Computed properties of HfTiSi (Ima2)

HfTiSi was modelled from Hf2Si (I4/mcm) by replacing 50% of the Hf by Zr in an ordered pattern, then replacing Zr by Ti.

Method
The DFT code relaxed the cell in r2SCAN, with the DFT code's soft PAW datasets, plane waves to 500 eV, Gaussian smearing of 0.1 eV. A copy was also relaxed with the hybrid HSE06 and PBEsol.

Computing times, on virtual CPUs of a shared AMD EPYC server
Method | k-points | One run
r2SCAN | 9×9×9 | 1.7 min on 1 CPU
PBEsol | 9×9×9 | 62 s on 1 CPU
HSE06 | 7×7×7 | 72 s on 4 CPUs
PBEsol+DMFT (w2dynamics) | 8×8×8 | not given
One run is the wall time to compute the 6-atom cell from scratch, at fixed geometry with those k-points, plus any analysis of its bands, orbitals and charges, which differs between methods. DMFT's k-points and times are for primitive cells, which can have fewer atoms, and one run covers its bands and all the iterations of its loop.

HSE06 tends to make a metal's bands too wide and its moments too large, so a GGA is often nearer to measurement. The density of states is a broadened average over interpolated bands, and can be 20% or more from the value at the Fermi level itself.

Structure
The crystal is orthorhombic (Ima2). Its primitive cell in extended XYZ format, in Å:
6
Lattice="-3.1874 -3.1749 -2.5271 3.1874 -3.1749 2.5271 -3.1874 3.1749 2.5271" pbc="T T T"
Si -3.187 -3.143 1.264
Si -3.187 -3.143 -1.264
Hf 0.974 -2.204 2.527
Hf -0.974 -2.204 0
Ti -4.201 -1.002 0
Ti -2.174 -1.002 2.527

Properties
Formation energy (eV/atom): r2SCAN gives −0.728, HSE06 gives −0.741, PBEsol gives −0.739
Volume per atom (Å³): r2SCAN gives 17.05, HSE06 gives 17.04, PBEsol gives 16.72
Bulk modulus (GPa): PBEsol gives 147
Density of states at E_F (states/eV per atom): r2SCAN gives 0.41, HSE06 gives 0.34, PBEsol gives 0.48
Shear modulus (GPa): PBEsol gives 102
Debye temperature from elasticity (K): PBEsol gives 448

It has no band gap in r2SCAN, and the states at the Fermi level are mainly Ti d and Hf d. It has none in HSE06 either. Dynamical mean-field theory (PBEsol+DMFT in w2dynamics; U = 3.7 eV and J = 0.57 eV on Ti d) describes the paramagnet at 600 K. Such results depend on U and J. The paramagnet is a Fermi liquid. It has a mass enhancement of 1.1 and no large unscreened d moment.

Stability
At 0 K, r2SCAN finds no imaginary vibration at the zone centre.